Relaxed structures: Co2Ni2Cu3

In Co2Ni2Cu3, a fraction x of the Co atoms was replaced by Rh. Every composition used one cell of 14 atoms with 4 of these sites, and the atoms and the lattice relaxed.

Co2Ni2Cu3 (C2/m), spin-polarized, relaxed in PBEsol (VASP):
{"group": "C2/m", "cell": {"a": 4.277, "b": 2.471, "c": 14.343, "beta": 95.65}, "sites": [["Co", "4i", 0.0692, 0.5, 0.708], ["Cu", "2a", 0, 0, 0], ["Cu", "4i", 0.2162, 0.5, 0.1467], ["Ni", "4i", 0.1428, 0, 0.4292]]}

CoRhNi2Cu3 (P21/m), spin-polarized, relaxed in r2SCAN (VASP):
{"group": "P2_1/m", "cell": {"a": 4.358, "b": 2.565, "c": 14.632, "beta": 96.76}, "sites": [["Co", "2e", 0.3204, 0.75, 0.7092], ["Cu", "2e", 0.0359, 0.75, 0.8595], ["Cu", "2e", 0.2517, 0.25, 0.0004], ["Cu", "2e", 0.4698, 0.75, 0.143], ["Ni", "2e", 0.1146, 0.25, 0.5687], ["Ni", "2e", 0.3954, 0.25, 0.4322], ["Rh", "2e", 0.1792, 0.75, 0.2895]]}

Rh2Ni2Cu3 (C2/m), spin-polarized, relaxed in PBEsol (VASP):
{"group": "C2/m", "cell": {"a": 4.473, "b": 2.585, "c": 14.507, "beta": 95.95}, "sites": [["Cu", "2a", 0, 0, 0], ["Cu", "4i", 0.213, 0.5, 0.14], ["Ni", "4i", 0.144, 0, 0.4327], ["Rh", "4i", 0.0707, 0.5, 0.7107]]}

Rh2Ni2Cu3 (C2/m), spin-polarized, relaxed in r2SCAN (VASP):
{"group": "C2/m", "cell": {"a": 4.504, "b": 2.601, "c": 14.575, "beta": 95.93}, "sites": [["Cu", "2a", 0, 0, 0], ["Cu", "4i", 0.2119, 0.5, 0.1395], ["Ni", "4i", 0.1436, 0, 0.4323], ["Rh", "4i", 0.071, 0.5, 0.7107]]}
